Computed properties of InAlNSb (Pm)

The starting structure is that of InN (P6_3mc), with 1/2 of the N replaced by Sb and 1/2 of the In replaced by Al in one ordered arrangement.

We optimised the atoms and lattice with plane-wave PBE+D3(BJ) in VASP, keeping the symmetry.

Computing times, on virtual CPUs of a shared server
Method | k-points | One run
PBE+D3(BJ) (VASP) | 7×13×4 | 2.8 min on 2 CPUs
One run is the wall time to compute the 8-atom cell from scratch, at fixed geometry with those k-points, plus any analysis of its bands, orbitals and charges, which differs between methods.

A machine-learned potential finds that this structure, once disturbed, distorts and gains at least 16 meV per atom. The density of states is a broadened average over interpolated bands, and can be 20% or more from the value at the Fermi level itself.

Formation energy (eV/atom): PBE+D3(BJ) gives −0.135
Volume per atom (Å³): PBE+D3(BJ) gives 19.80
Density of states at E_F (states/eV per atom): PBE+D3(BJ) gives 0.29

It has no band gap in PBE+D3(BJ).

The crystal is monoclinic, Pm (No. 6), with a = 5.696 Å, b = 3.207 Å, c = 8.678 Å, β = 91.9°. Its sites are N 1b (0.139, 1/2, 0.178), 1a (0.577, 0, 0.322); Al 1b (0.463, 1/2, 0.225), 1a (0.573, 0, 0.545); In 1a (0.965, 0, 0.287), 1b (0.089, 1/2, 0.922); Sb 1a (0.083, 0, 0.607), 1b (0.591, 1/2, 0.915).